Trigonal MgCdZn8O10 from first principles

The starting structure is that of MgZn4O5 (P3m1), with half of the Mg replaced by Cd in one ordered arrangement.

How was it computed?
Structure relaxed by PBEsol in the program VASP. Also run on that structure: the hybrid PBE0@PBE (GPAW). Relaxed separately: the machine-learned potential MACE-MPA-0.

Computing times, on virtual CPUs of a shared server
Method | k-points | One run
PBEsol (VASP) | 7×7×1 | not given
MS2 (GPAW) | 7×7×1 | 24 min on 8 CPUs
PBE0@PBE (GPAW) | 4×4×1 | 4.1 min on 6 CPUs
MACE-MPA-0 | n/a | under 1 s on 1 CPU
One run is the wall time to compute the 20-atom cell from scratch, at fixed geometry with those k-points, plus any analysis of its bands, orbitals and charges, which differs between methods.

What does the calculation predict?
Property | Method and value
Band gap (eV) | PBEsol gives 0.25, PBE0@PBE gives 2.49
Formation energy (eV/atom) | PBEsol gives −1.549, MACE-MPA-0 gives −1.635
Volume per atom (Å³) | PBEsol gives 12.25, MACE-MPA-0 gives 12.79
Bulk modulus (GPa) | PBEsol gives 138, MACE-MPA-0 gives 122

The PBEsol gap is so narrow that the bands may be crossed or inverted.

What is known of its stability?
At 0 K, PBEsol finds no imaginary vibration at the zone centre.

Where are the atoms?
The crystal is trigonal (P3m1). Its primitive cell in fractional coordinates:
a, b, c = 3.266, 3.266, 26.523 Å; α, β, γ = 90°, 90°, 120°
O 0 0 0.8922
O 0 0 0.6966
O 0 0 0.5009
O 0 0 0.3055
O 0 0 0.1117
O 0.3333 0.6667 0.7944
O 0.3333 0.6667 0.5988
O 0.3333 0.6667 0.4031
O 0.3333 0.6667 0.2091
O 0.3333 0.6667 0.99
Mg 0.3333 0.6667 0.2836
Zn 0 0 0.9668
Zn 0 0 0.7712
Zn 0 0 0.5755
Zn 0 0 0.3797
Zn 0 0 0.1852
Zn 0.3333 0.6667 0.869
Zn 0.3333 0.6667 0.6733
Zn 0.3333 0.6667 0.4777
Cd 0.3333 0.6667 0.0735